Crystal record: Li2CdSiS4 (I-4)

Li2CdSiS4 was built from Li2CdSiTe4 (I-4; itself made from LiAlTe2 by substitution) by replacing Te by S.

How was it computed?
PBE: plane-wave DFT (VASP), gave the structure
HSE06@PBE: hybrid DFT (GPAW), at the PBE geometry
MACE-MPA-0: machine-learned potential, relaxed for itself

The HSE06@PBE k-mesh misses a band edge, which was reached by a step of 0.17 eV along the PBE bands. The formation energy's elemental references include the S8 molecule.

Where are the atoms?
{"space_group": "I-4 (No. 82)", "abc_angstrom": [5.649, 5.649, 10.658], "angles": [90, 90, 90], "sites": [["Li", "2d", 0.5, 0, 0.25], ["Li", "2b", 0, 0, 0.5], ["Si", "2c", 0, 0.5, 0.25], ["Cd", "2a", 0, 0, 0], ["S", "8g", 0.2334, 0.2879, 0.1375]]}

Li has 4 S at 2.42 to 2.52 Å; Cd has 4 S at 2.56 Å; Si has 4 S at 2.15 Å.

What is known of its stability?
At 0 K, PBE finds no imaginary vibration at the zone centre.

What does the calculation predict?
Band gap (eV): PBE gives 3.14, HSE06@PBE gives 4.15
Formation energy (eV/atom): PBE gives −0.979, MACE-MPA-0 gives −0.975
Volume per atom (Å³): PBE gives 21.26, MACE-MPA-0 gives 21.21
Bulk modulus (GPa): PBE gives 40, MACE-MPA-0 gives 39
Shear modulus (GPa): PBE gives 18, MACE-MPA-0 gives 18
Highest TO phonon at Γ (cm⁻¹): PBE gives 488, MACE-MPA-0 gives 470

In PBE the gap is indirect; the valence edge is mainly S p.

Computing times, on virtual CPUs of a shared Intel Xeon (Granite Rapids) server
Method | k-points | One run
PBE (VASP) | 5×5×5 | not given
r2SCAN (our DFT code) | 5×5×5 | 44 s on 1 CPU
HSE06@PBE (GPAW) | 3×3×3 | not given
MACE-MPA-0 | n/a | under 1 s on 1 CPU
One run is the wall time to compute the 8-atom cell from scratch, at fixed geometry with those k-points, plus any analysis of its bands, orbitals and charges, which differs between methods.